Hexagonal MnAu3B2C2 from first principles

MnAu3B2C2 was modelled from MnRh3B2C2 (P-6m2; itself made from RhB by substitution) by replacing Rh by Au.

We optimised the atoms and lattice with plane-wave LDA in VASP, keeping the symmetry. For comparison we relaxed it with MS2 (GPAW).

Computing times, on virtual CPUs of a shared server
Method | k-points | One run
LDA (VASP) | 13×13×4 | not given
MS2 (GPAW) | 13×13×4 | 3.3 min on 8 CPUs
One run is the wall time to compute the 8-atom cell from scratch, at fixed geometry with those k-points, plus any analysis of its bands, orbitals and charges, which differs between methods.

The cell's proportions changed by 38% as it relaxed. A machine-learned potential finds that this structure, once disturbed, distorts and gains at least 408 meV per atom. The density of states is a broadened average over interpolated bands, and can be 20% or more from the value at the Fermi level itself. The properties listed below are for a state with no moment on Mn. The formation energy's elemental references include diamond-cubic C and antiferromagnetic fcc Mn.

data_MnAu3B2C2
_symmetry_space_group_name_H-M 'P-6m2'
_symmetry_Int_Tables_number 187
_cell_length_a 3.054
_cell_length_b 3.054
_cell_length_c 11.404
_cell_angle_alpha 90
_cell_angle_beta 90
_cell_angle_gamma 120
loop_
_atom_site_label
_atom_site_fract_x
_atom_site_fract_y
_atom_site_fract_z
B1 0 0 0.3583
C1 0 0 0.0661
Mn1 0.6667 0.3333 0
Au1 0.3333 0.6667 0.244
Au2 0.6667 0.3333 0.5

In LDA it is unstable against its elements.

Property | Method and value
Formation energy (eV/atom) | LDA gives 1.003
Volume per atom (Å³) | LDA gives 11.52, MS2 gives 12.31
Density of states at E_F (states/eV per atom) | LDA gives 0.50, MS2 gives 0.43

It has no band gap in LDA. The machine-learned potential SevenNet-l3i5 has no result, as it relaxes the crystal to another structure.